Sc3AlGa4S12 (R3)

This crystal was built from InGaO3 (R3c; itself made from Ga2O3 by substitution) by replacing O by S, then replacing In by Sc, then replacing 25% of the Sc by Al in an ordered pattern.

We optimised the atoms and lattice with plane-wave PBE in VASP, keeping the symmetry. We then ran the hybrid HSE06 (VASP) on the result. For comparison we relaxed it with the machine-learned potential PET-OMat-S.

Computing times, on virtual CPUs of a shared server
Method | k-points | One run
PBE (VASP) | 4×4×4 | 4.7 min on 2 CPUs
mBJ (VASP) | 4×4×4 | 6.4 min on 4 CPUs
HSE06 (VASP) | 2×2×2 | 6 min on 8 CPUs
PET-OMat-S | n/a | under 1 s on 1 CPU
One run is the wall time to compute the 20-atom cell from scratch, at fixed geometry with those k-points, plus any analysis of its bands, orbitals and charges, which differs between methods.

The formation energy's elemental references include the S8 molecule.

The crystal is trigonal (R3). Its primitive cell in extended XYZ format, in Å:
20
Lattice="3.1617 -5.4763 0 3.1617 5.4763 0 0 -3.6509 11.4298" pbc="T T T"
S 2.154 -3.477 1.404
S 2.169 0.234 7.03
S 2.236 -0.127 1.404
S 5.442 -1.995 7.03
S 5.096 -1.873 1.404
S 1.875 -3.715 7.03
S 4.187 -3.768 4.285
S 4.076 -0.133 9.933
S 4.332 0.033 4.285
S 1.239 -1.88 9.933
S 0.967 -1.742 4.285
S 4.17 -3.463 9.933
Ga 3.162 1.825 8.972
Ga 3.162 -1.825 3.357
Ga 3.162 1.825 0.44
Ga 3.162 -5.476 6.081
Al 3.162 1.825 5.496
Sc 3.162 -5.476 11.146
Sc 3.162 -1.825 8.228
Sc 3.162 -5.476 2.621

Method | Band gap (eV) | Formation energy (eV/atom) | Volume per atom (Å³) | Bulk modulus (GPa)
PBE | 1.27 | −1.042 | 19.79 | n/a
HSE06 | 2.15 | n/a | n/a | n/a
PET-OMat-S | n/a | −1.044 | 19.81 | 70

In PBE the gap is direct in this ordered cell; the valence edge is mainly S p; the conduction edge is mainly Ga s and S p.

At 0 K, PET-OMat-S finds a vibration that is very soft or unstable. Its PBE energy of mixing from ScGaS3 and AlGaS3 in the R3c structure is +6 meV/atom.